Relaxed structures: B

A uniaxial stress strained pure B along [11-20]. Positive strain is tensile. The atoms and the rest of the lattice relaxed, so that the only stress is the imposed one.

B (R-3m), +2.25% uniaxial strain along [11-20], relaxed in r2SCAN:
{"group": "C2/m", "cell": {"a": 8.431, "b": 5.009, "c": 5.035, "beta": 124.15}, "sites": [["B", "4i", 0.0103, 0.5, 0.1747], ["B", "4i", 0.223, 0.5, 0.5745], ["B", "8j", 0.0746, 0.2104, 0.428], ["B", "8j", 0.1688, 0.3244, 0.8268]]}

B (R-3m), +2.25% uniaxial strain along [11-20], relaxed in PBEsol:
{"group": "C2/m", "cell": {"a": 8.393, "b": 4.986, "c": 5.023, "beta": 124.06}, "sites": [["B", "4i", 0.011, 0.5, 0.1756], ["B", "4i", 0.2238, 0.5, 0.5746], ["B", "8j", 0.0751, 0.2084, 0.4277], ["B", "8j", 0.1687, 0.3238, 0.8259]]}

B (R-3m), +2.25% uniaxial strain along [11-20], other dimensions held, relaxed in r2SCAN:
{"group": "C2/m", "cell": {"a": 8.485, "b": 5.009, "c": 5.04, "beta": 124.14}, "sites": [["B", "4i", 0.0099, 0.5, 0.1744], ["B", "4i", 0.2218, 0.5, 0.5736], ["B", "8j", 0.0742, 0.21, 0.4277], ["B", "8j", 0.1684, 0.3242, 0.8268]]}

B (R-3m), +2.25% uniaxial strain along [11-20], other dimensions held, relaxed in PBEsol:
{"group": "C2/m", "cell": {"a": 8.446, "b": 4.986, "c": 5.028, "beta": 124.05}, "sites": [["B", "4i", 0.0107, 0.5, 0.1754], ["B", "4i", 0.2227, 0.5, 0.5737], ["B", "8j", 0.0747, 0.208, 0.4274], ["B", "8j", 0.1683, 0.3236, 0.8259]]}
